Relaxed structures: CdTe

Films of CdTe with (110) faces were cut to different thicknesses. Each has the bulk's composition, and bare surfaces. The in-plane lattice was held at the bulk's, and all atoms relaxed.

The (110) surface of CdTe (F-43m), 9.3 Å film, relaxed in PBE (GPAW):
8
Lattice="6.5965 0 0 0 4.6644 0 0 0 19.9945" pbc="T T F"
Te 4.922 0 6.264
Cd 3.625 2.332 7.113
Cd 6.441 0 8.641
Te 1.503 2.332 8.937
Te 4.802 0 11.057
Cd 3.143 2.332 11.353
Cd 0.327 0 12.882
Te 1.624 2.332 13.73
